Relaxed structures: Al2PAs

A uniaxial stress strained Al2PAs along [11-20]. Positive strain is tensile. Indices refer to the conventional cell of the ordered crystal (P3m1). On the cubic axes of the simpler crystal in which P and As aren't told apart, [11-20] is of the type <110>. The atoms and the rest of the lattice relaxed, so that the only stress is the imposed one.

Al2PAs (P3m1), +0.5% uniaxial strain along [11-20], relaxed in LDA:
{"group": "Cm", "cell": {"a": 6.762, "b": 3.931, "c": 19.136, "beta": 90.13}, "sites": [["Al", "2a", 0.0002, 0, 0.5009], ["Al", "2a", 0.0003, 0, 0.0055], ["Al", "2a", 0.1669, 0.5, 0.1675], ["Al", "2a", 0.1669, 0.5, 0.6628], ["Al", "2a", 0.3336, 0, 0.3295], ["Al", "2a", 0.3336, 0, 0.8341], ["As", "2a", 0.333, 0, 0.707], ["As", "2a", 0.4997, 0.5, 0.3737], ["As", "2a", 0.4998, 0.5, 0.8782], ["P", "2a", 0.1664, 0.5, 0.5398], ["P", "2a", 0.1664, 0.5, 0.0444], ["P", "2a", 0.3331, 0, 0.2065]]}

Al2PAs (P3m1), +0.5% uniaxial strain along [11-20], relaxed in r2SCAN:
{"group": "Cm", "cell": {"a": 6.822, "b": 3.964, "c": 19.307, "beta": 90.12}, "sites": [["Al", "2a", 0.0002, 0, 0.5009], ["Al", "2a", 0.0002, 0, 0.0053], ["Al", "2a", 0.1669, 0.5, 0.1675], ["Al", "2a", 0.1669, 0.5, 0.6629], ["Al", "2a", 0.3336, 0, 0.3296], ["Al", "2a", 0.3336, 0, 0.8341], ["As", "2a", 0.3331, 0, 0.707], ["As", "2a", 0.4997, 0.5, 0.3737], ["As", "2a", 0.4998, 0.5, 0.8781], ["P", "2a", 0.1664, 0.5, 0.5399], ["P", "2a", 0.1665, 0.5, 0.0444], ["P", "2a", 0.3331, 0, 0.2066]]}

Al2PAs (P3m1), +1% uniaxial strain along [11-20], relaxed in LDA:
{"group": "Cm", "cell": {"a": 6.75, "b": 3.95, "c": 19.118, "beta": 90.27}, "sites": [["Al", "2a", 0.0005, 0, 0.501], ["Al", "2a", 0.0005, 0, 0.0055], ["Al", "2a", 0.1671, 0.5, 0.1676], ["Al", "2a", 0.1672, 0.5, 0.6629], ["Al", "2a", 0.3339, 0, 0.3296], ["Al", "2a", 0.3339, 0, 0.8342], ["As", "2a", 0.3328, 0, 0.707], ["As", "2a", 0.4995, 0.5, 0.3737], ["As", "2a", 0.4995, 0.5, 0.8782], ["P", "2a", 0.1662, 0.5, 0.5397], ["P", "2a", 0.1662, 0.5, 0.0443], ["P", "2a", 0.3328, 0, 0.2065]]}

Al2PAs (P3m1), +1% uniaxial strain along [11-20], relaxed in r2SCAN:
{"group": "Cm", "cell": {"a": 6.81, "b": 3.984, "c": 19.29, "beta": 90.25}, "sites": [["Al", "2a", 0.0004, 0, 0.5009], ["Al", "2a", 0.0004, 0, 0.0054], ["Al", "2a", 0.1671, 0.5, 0.1675], ["Al", "2a", 0.1672, 0.5, 0.6629], ["Al", "2a", 0.3339, 0, 0.3296], ["Al", "2a", 0.3339, 0, 0.8342], ["As", "2a", 0.3328, 0, 0.7069], ["As", "2a", 0.4995, 0.5, 0.3736], ["As", "2a", 0.4995, 0.5, 0.878], ["P", "2a", 0.1662, 0.5, 0.5399], ["P", "2a", 0.1662, 0.5, 0.0443], ["P", "2a", 0.3329, 0, 0.2066]]}

Al2PAs (P3m1), +1.5% uniaxial strain along [11-20], relaxed in LDA:
{"group": "Cm", "cell": {"a": 6.739, "b": 3.97, "c": 19.101, "beta": 90.4}, "sites": [["Al", "2a", 0.0007, 0, 0.501], ["Al", "2a", 0.0008, 0, 0.0056], ["Al", "2a", 0.1673, 0.5, 0.1676], ["Al", "2a", 0.1675, 0.5, 0.663], ["Al", "2a", 0.3342, 0, 0.3296], ["Al", "2a", 0.3343, 0, 0.8343], ["As", "2a", 0.3325, 0, 0.7069], ["As", "2a", 0.4992, 0.5, 0.3736], ["As", "2a", 0.4993, 0.5, 0.8781], ["P", "2a", 0.1659, 0.5, 0.5397], ["P", "2a", 0.166, 0.5, 0.0443], ["P", "2a", 0.3326, 0, 0.2064]]}

Al2PAs (P3m1), +1.5% uniaxial strain along [11-20], relaxed in r2SCAN:
{"group": "Cm", "cell": {"a": 6.799, "b": 4.004, "c": 19.274, "beta": 90.38}, "sites": [["Al", "2a", 0.0006, 0, 0.501], ["Al", "2a", 0.0007, 0, 0.0054], ["Al", "2a", 0.1673, 0.5, 0.1676], ["Al", "2a", 0.1674, 0.5, 0.663], ["Al", "2a", 0.3341, 0, 0.3297], ["Al", "2a", 0.3342, 0, 0.8342], ["As", "2a", 0.3325, 0, 0.7069], ["As", "2a", 0.4992, 0.5, 0.3736], ["As", "2a", 0.4993, 0.5, 0.878], ["P", "2a", 0.166, 0.5, 0.5398], ["P", "2a", 0.166, 0.5, 0.0443], ["P", "2a", 0.3326, 0, 0.2065]]}

Al2PAs (P3m1), +1.5% uniaxial strain along [11-20], other dimensions held, relaxed in LDA:
{"group": "Cm", "cell": {"a": 6.774, "b": 3.97, "c": 19.154, "beta": 90.0}, "sites": [["Al", "2a", 0.0006, 0, 0.501], ["Al", "2a", 0.0009, 0, 0.0056], ["Al", "2a", 0.1673, 0.5, 0.1676], ["Al", "2a", 0.1673, 0.5, 0.663], ["Al", "2a", 0.334, 0, 0.3296], ["Al", "2a", 0.3342, 0, 0.8343], ["As", "2a", 0.3324, 0, 0.7069], ["As", "2a", 0.4991, 0.5, 0.3736], ["As", "2a", 0.4993, 0.5, 0.8781], ["P", "2a", 0.166, 0.5, 0.5397], ["P", "2a", 0.1662, 0.5, 0.0443], ["P", "2a", 0.3326, 0, 0.2064]]}

Al2PAs (P3m1), +1.5% uniaxial strain along [11-20], other dimensions held, relaxed in r2SCAN:
{"group": "Cm", "cell": {"a": 6.832, "b": 4.004, "c": 19.323, "beta": 90.0}, "sites": [["Al", "2a", 0.0006, 0, 0.501], ["Al", "2a", 0.0008, 0, 0.0054], ["Al", "2a", 0.1672, 0.5, 0.1676], ["Al", "2a", 0.1673, 0.5, 0.663], ["Al", "2a", 0.334, 0, 0.3297], ["Al", "2a", 0.3342, 0, 0.8342], ["As", "2a", 0.3325, 0, 0.7069], ["As", "2a", 0.4992, 0.5, 0.3736], ["As", "2a", 0.4993, 0.5, 0.878], ["P", "2a", 0.166, 0.5, 0.5398], ["P", "2a", 0.1662, 0.5, 0.0443], ["P", "2a", 0.3327, 0, 0.2066]]}
